Crystal record: CaCo2B2N (I4/mmm)

The starting structure is a calculated one, made by putting other elements into a structure from the Materials Project or the Crystallography Open Database and relaxing it with the learned potential PET-OMat.

Method
The geometry is from r2SCAN (our DFT code, 500 eV cutoff) under symmetry constraints. Single-point runs followed with the hybrid HSE06 (our DFT code) and PBEsol+SOC (VASP). Values from PBEsol (our DFT code) follow a separate relaxation.

Computing times, on virtual CPUs of a shared AMD EPYC server
Method | k-points | One run
r2SCAN (our DFT code) | 10×10×10 | 71 s on 1 CPU
r2SCAN (VASP) | 10×10×10 | not given
PBEsol (our DFT code) | 10×10×10 | 32 s on 1 CPU
PBEsol+SOC (VASP) | 10×10×10 | not given
rMS-RPBEl (VASP) | 10×10×10 | not given
r2SCAN+rVV10 (our DFT code) | 10×10×10 | 39 s on 1 CPU
HSE06 (our DFT code) | 10×10×10 | 37 s on 12 CPUs
PBEsol+DMFT (w2dynamics) | 10×10×10 | not given
One run is the wall time to compute the 6-atom cell from scratch, at fixed geometry with those k-points, plus any analysis of its bands, orbitals and charges, which differs between methods. DMFT's k-points and times are for primitive cells, which can have fewer atoms, and one run covers its bands and all the iterations of its loop.

r2SCAN tends to overstate a metal's moments. HSE06 tends to make a metal's bands too wide and its moments too large, so a GGA is often nearer to measurement. The density of states is a broadened average over interpolated bands, and can be 20% or more from the value at the Fermi level itself. The spins were started parallel, and another order may lie lower.

Structure
data_CaCo2B2N
_symmetry_space_group_name_H-M 'I4/mmm'
_symmetry_Int_Tables_number 139
_cell_length_a 3.445
_cell_length_b 3.445
_cell_length_c 10.409
_cell_angle_alpha 90
_cell_angle_beta 90
_cell_angle_gamma 90
loop_
_atom_site_label
_atom_site_fract_x
_atom_site_fract_y
_atom_site_fract_z
B1 0 0 0.3616
N1 0 0 0.5
Ca1 0 0 0
Co1 0 0.5 0.25

Stability
At 0 K, PBEsol finds no imaginary vibration at the zone centre.

Properties
Formation energy (eV/atom): r2SCAN gives −0.614, PBEsol gives −0.684
Spin moment per atom (μB): r2SCAN gives 0.16, HSE06 gives 0.21, PBEsol gives 0.06, PBEsol+SOC gives 0.07
Volume per atom (Å³): r2SCAN gives 10.29, PBEsol gives 10.13
Bulk modulus (GPa): PBEsol gives 197
Density of states at E_F (states/eV per atom): r2SCAN gives 0.48, HSE06 gives 0.22, PBEsol gives 0.66, PBEsol+SOC gives 0.66
Shear modulus (GPa): PBEsol gives 88

It has no band gap in r2SCAN, and the states at the Fermi level are mainly Co d. It has none in HSE06 either. The hybrid HSE12s in our DFT code has no result, as its electronic state failed the program's own checks. Dynamical mean-field theory (PBEsol+DMFT in w2dynamics; U = 8.1 eV and J = 0.88 eV on Co d; a static U of 6 eV on N p) describes the paramagnet at 600 K. Such results depend on U and J, and some true Mott insulators stay metals. The paramagnet is a Fermi liquid. It has a mass enhancement of 1.6 and no large unscreened d moment.